Orthorhombic Sn3GeSi2 from first principles

The starting structure is that of Si (Fd-3m), with 1/2 of the Si replaced by Sn and 1/6 of the Si replaced by Ge in one ordered arrangement.

How was it computed?
We optimised the atoms and lattice with plane-wave PBE in Quantum ESPRESSO, keeping the symmetry. For comparison we relaxed it with the machine-learned potential PET-OMAD-S.

Computing times, on virtual CPUs of a shared server
Method | k-points | One run
PBE (Quantum ESPRESSO) | 8×8×8 | 94 s on 8 CPUs
PET-OMAD-S | n/a | under 1 s on 1 CPU
One run is the wall time to compute the 6-atom cell from scratch, at fixed geometry with those k-points, plus any analysis of its bands, orbitals and charges, which differs between methods.

The density of states is a broadened average over interpolated bands, and can be 20% or more from the value at the Fermi level itself. The orbitals' densities at the program's own Fermi level add up to more than the PBE density of states. Two such values in three are over 10% too low, and some by half.

What does the calculation predict?
Property | Method and value
Formation energy (eV/atom) | PBE gives 0.132, PET-OMAD-S gives 0.114
Volume per atom (Å³) | PBE gives 28.60, PET-OMAD-S gives 27.34
Bulk modulus (GPa) | PET-OMAD-S gives 55
Density of states at E_F (states/eV per atom) | PBE gives 0.07

It has no band gap in PBE.

What is known of its stability?
At 0 K, PET-OMAD-S finds no imaginary vibration in a supercell of 24 atoms. In PBE it is unstable against its elements.

Where are the atoms?
The crystal is orthorhombic (Imm2). Its primitive cell in fractional coordinates:
a, b, c = 4.329, 4.296, 9.718 Å; α, β, γ = 102.77°, 77.13°, 90°
Si 0.8288 0.1712 0.3424
Si 0.1642 0.8358 0.6715
Ge 0.0932 0.4068 0.8137
Sn 0.7461 0.7539 0.5078
Sn 0.4097 0.0903 0.1806
Sn 0.508 0.492 0.984